Relaxed structures: HfPtNiZn

Biaxial strain was applied to HfPtNiZn in the (111) plane. Positive strain is tensile. The atoms and the rest of the lattice relaxed, so that the only stress is the imposed one.

HfPtNiZn (F-43m), relaxed in MS-B86bl (VASP):
{"group": "F-43m", "cell": {"a": 6.199}, "sites": [["Hf", "4a", 0, 0, 0], ["Ni", "4c", 0.25, 0.25, 0.25], ["Pt", "4d", 0.25, 0.25, 0.75], ["Zn", "4b", 0, 0, 0.5]]}

HfPtNiZn (F-43m), relaxed in HSE12+SOC (our DFT code):
{"group": "F-43m", "cell": {"a": 6.232}, "sites": [["Hf", "4a", 0, 0, 0], ["Ni", "4d", 0.25, 0.25, 0.75], ["Pt", "4c", 0.25, 0.25, 0.25], ["Zn", "4b", 0, 0, 0.5]]}

HfPtNiZn (F-43m), -1% biaxial strain in the (111) plane, relaxed in r2SCAN (our DFT code):
{"group": "R3m", "cell": {"a": 4.356, "c": 10.911}, "sites": [["Hf", "3a", 0, 0, 0.9995], ["Ni", "3a", 0, 0, 0.2462], ["Pt", "3a", 0, 0, 0.7524], ["Zn", "3a", 0, 0, 0.5019]]}

HfPtNiZn (F-43m), -1% biaxial strain in the (111) plane, relaxed in PBEsol (our DFT code):
{"group": "R3m", "cell": {"a": 4.335, "c": 10.86}, "sites": [["Hf", "3a", 0, 0, 0.0005], ["Ni", "3a", 0, 0, 0.7537], ["Pt", "3a", 0, 0, 0.2476], ["Zn", "3a", 0, 0, 0.4981]]}

HfPtNiZn (F-43m), -1% biaxial strain in the (111) plane, relaxed in LDA (VASP):
{"group": "R3m", "cell": {"a": 4.297, "c": 10.772}, "sites": [["Hf", "3a", 0, 0, 0.9994], ["Ni", "3a", 0, 0, 0.2461], ["Pt", "3a", 0, 0, 0.7524], ["Zn", "3a", 0, 0, 0.5021]]}

HfPtNiZn (F-43m), -1% biaxial strain in the (111) plane, relaxed in MS-B86bl (VASP):
{"group": "R3m", "cell": {"a": 4.34, "c": 10.863}, "sites": [["Hf", "3a", 0, 0, 0.0004], ["Ni", "3a", 0, 0, 0.7527], ["Pt", "3a", 0, 0, 0.2479], ["Zn", "3a", 0, 0, 0.499]]}

HfPtNiZn (F-43m), -1% biaxial strain in the (111) plane, relaxed in HSE06 (our DFT code):
{"group": "R3m", "cell": {"a": 4.37, "c": 10.924}, "sites": [["Hf", "3a", 0, 0, 0.9994], ["Ni", "3a", 0, 0, 0.2475], ["Pt", "3a", 0, 0, 0.7517], ["Zn", "3a", 0, 0, 0.5014]]}

HfPtNiZn (F-43m), -1% biaxial strain in the (111) plane, relaxed in HSE12+SOC (our DFT code):
{"group": "R3m", "cell": {"a": 4.363, "c": 10.909}, "sites": [["Hf", "3a", 0, 0, 0.0005], ["Ni", "3a", 0, 0, 0.753], ["Pt", "3a", 0, 0, 0.2479], ["Zn", "3a", 0, 0, 0.4986]]}

HfPtNiZn (F-43m), +1% biaxial strain in the (111) plane, relaxed in r2SCAN (our DFT code):
{"group": "R3m", "cell": {"a": 4.444, "c": 10.671}, "sites": [["Hf", "3a", 0, 0, 0.9994], ["Ni", "3a", 0, 0, 0.7475], ["Pt", "3a", 0, 0, 0.2517], ["Zn", "3a", 0, 0, 0.5013]]}

HfPtNiZn (F-43m), +1% biaxial strain in the (111) plane, relaxed in PBEsol (our DFT code):
{"group": "R3m", "cell": {"a": 4.423, "c": 10.621}, "sites": [["Hf", "3a", 0, 0, 0.9994], ["Ni", "3a", 0, 0, 0.7476], ["Pt", "3a", 0, 0, 0.2517], ["Zn", "3a", 0, 0, 0.5013]]}

HfPtNiZn (F-43m), +1% biaxial strain in the (111) plane, relaxed in LDA (VASP):
{"group": "R3m", "cell": {"a": 4.384, "c": 10.523}, "sites": [["Hf", "3a", 0, 0, 0.9993], ["Ni", "3a", 0, 0, 0.7475], ["Pt", "3a", 0, 0, 0.2517], ["Zn", "3a", 0, 0, 0.5015]]}

HfPtNiZn (F-43m), +2% biaxial strain in the (111) plane, relaxed in r2SCAN (our DFT code):
{"group": "R3m", "cell": {"a": 4.488, "c": 10.584}, "sites": [["Hf", "3a", 0, 0, 0.9989], ["Ni", "3a", 0, 0, 0.7459], ["Pt", "3a", 0, 0, 0.253], ["Zn", "3a", 0, 0, 0.5023]]}

HfPtNiZn (F-43m), +2% biaxial strain in the (111) plane, relaxed in PBEsol (our DFT code):
{"group": "R3m", "cell": {"a": 4.466, "c": 10.535}, "sites": [["Hf", "3a", 0, 0, 0.9988], ["Ni", "3a", 0, 0, 0.7459], ["Pt", "3a", 0, 0, 0.2529], ["Zn", "3a", 0, 0, 0.5023]]}

HfPtNiZn (F-43m), +2% biaxial strain in the (111) plane, relaxed in LDA (VASP):
{"group": "R3m", "cell": {"a": 4.428, "c": 10.431}, "sites": [["Hf", "3a", 0, 0, 0.9987], ["Ni", "3a", 0, 0, 0.7458], ["Pt", "3a", 0, 0, 0.253], ["Zn", "3a", 0, 0, 0.5025]]}

HfPtNiZn (F-43m), +2% biaxial strain in the (111) plane, relaxed in MS-B86bl (VASP):
{"group": "R3m", "cell": {"a": 4.471, "c": 10.574}, "sites": [["Hf", "3a", 0, 0, 0.9989], ["Ni", "3a", 0, 0, 0.746], ["Pt", "3a", 0, 0, 0.2526], ["Zn", "3a", 0, 0, 0.5026]]}

HfPtNiZn (F-43m), +2% biaxial strain in the (111) plane, relaxed in HSE06 (our DFT code):
{"group": "R3m", "cell": {"a": 4.503, "c": 10.63}, "sites": [["Hf", "3a", 0, 0, 0.9988], ["Ni", "3a", 0, 0, 0.7465], ["Pt", "3a", 0, 0, 0.2526], ["Zn", "3a", 0, 0, 0.5021]]}

HfPtNiZn (F-43m), +2% biaxial strain in the (111) plane, relaxed in HSE12+SOC (our DFT code):
{"group": "R3m", "cell": {"a": 4.495, "c": 10.611}, "sites": [["Hf", "3a", 0, 0, 0.9988], ["Ni", "3a", 0, 0, 0.7463], ["Pt", "3a", 0, 0, 0.2528], ["Zn", "3a", 0, 0, 0.5021]]}

HfPtNiZn (F-43m), +2% biaxial strain in the (111) plane, other dimensions held, relaxed in r2SCAN (our DFT code):
{"group": "R3m", "cell": {"a": 4.488, "c": 10.777}, "sites": [["Hf", "3a", 0, 0, 0.9995], ["Ni", "3a", 0, 0, 0.7472], ["Pt", "3a", 0, 0, 0.2519], ["Zn", "3a", 0, 0, 0.5014]]}

HfPtNiZn (F-43m), +2% biaxial strain in the (111) plane, other dimensions held, relaxed in PBEsol (our DFT code):
{"group": "R3m", "cell": {"a": 4.466, "c": 10.726}, "sites": [["Hf", "3a", 0, 0, 0.9995], ["Ni", "3a", 0, 0, 0.7473], ["Pt", "3a", 0, 0, 0.2519], ["Zn", "3a", 0, 0, 0.5014]]}

HfPtNiZn (F-43m), +2% biaxial strain in the (111) plane, other dimensions held, relaxed in LDA (VASP):
{"group": "R3m", "cell": {"a": 4.428, "c": 10.633}, "sites": [["Hf", "3a", 0, 0, 0.9994], ["Ni", "3a", 0, 0, 0.7472], ["Pt", "3a", 0, 0, 0.2519], ["Zn", "3a", 0, 0, 0.5015]]}

HfPtNiZn (F-43m), +2% biaxial strain in the (111) plane, other dimensions held, relaxed in MS-B86bl (VASP):
{"group": "R3m", "cell": {"a": 4.471, "c": 10.737}, "sites": [["Hf", "3a", 0, 0, 0.9996], ["Ni", "3a", 0, 0, 0.747], ["Pt", "3a", 0, 0, 0.252], ["Zn", "3a", 0, 0, 0.5014]]}

HfPtNiZn (F-43m), +2% biaxial strain in the (111) plane, other dimensions held, relaxed in HSE06 (our DFT code):
{"group": "R3m", "cell": {"a": 4.503, "c": 10.813}, "sites": [["Hf", "3a", 0, 0, 0.9994], ["Ni", "3a", 0, 0, 0.7479], ["Pt", "3a", 0, 0, 0.2515], ["Zn", "3a", 0, 0, 0.5012]]}

HfPtNiZn (F-43m), +2% biaxial strain in the (111) plane, other dimensions held, relaxed in HSE12+SOC (our DFT code):
{"group": "R3m", "cell": {"a": 4.495, "c": 10.794}, "sites": [["Hf", "3a", 0, 0, 0.9995], ["Ni", "3a", 0, 0, 0.7476], ["Pt", "3a", 0, 0, 0.2517], ["Zn", "3a", 0, 0, 0.5012]]}
